Crystal record: Al5N3P2 (R-3m)

This crystal was built from Sc5N3P2 (R-3m; itself made from ScN by substitution) by replacing Sc by Al.

Method
Structure relaxed by LDA in the program Quantum ESPRESSO. Relaxed separately: the machine-learned potential PET-OMat-S.

Computing times, on virtual CPUs of a shared server
Method | k-points | One run
LDA (Quantum ESPRESSO) | 12×12×12 | 2.4 min on 8 CPUs
PET-OMat-S | n/a | under 1 s on 1 CPU
One run is the wall time to compute the 10-atom cell from scratch, at fixed geometry with those k-points, plus any analysis of its bands, orbitals and charges, which differs between methods.

The density of states is a broadened average over interpolated bands, and can be 20% or more from the value at the Fermi level itself. The formation energy's elemental references include orthorhombic P.

Properties
Method | Formation energy (eV/atom) | Volume per atom (Å³) | Bulk modulus (GPa) | Density of states at E_F (states/eV per atom)
LDA | −0.784 | 10.75 | n/a | 0.20
PET-OMat-S | −0.603 | 11.17 | 162 | n/a

It has no band gap in LDA, and the states at the Fermi level are mainly Al s and P p.

Stability
At 0 K, PET-OMat-S finds no imaginary vibration in a supercell of 40 atoms.

Structure
{"space_group": "R-3m (No. 166, hexagonal axes)", "abc_angstrom": [3.033, 3.033, 40.484], "angles": [90, 90, 120], "sites": [["N", "6c", 0, 0, 0.305], ["N", "3b", 0, 0, 0.5], ["P", "6c", 0, 0, 0.0975], ["Al", "6c", 0, 0, 0.3902], ["Al", "3a", 0, 0, 0], ["Al", "6c", 0, 0, 0.1952]]}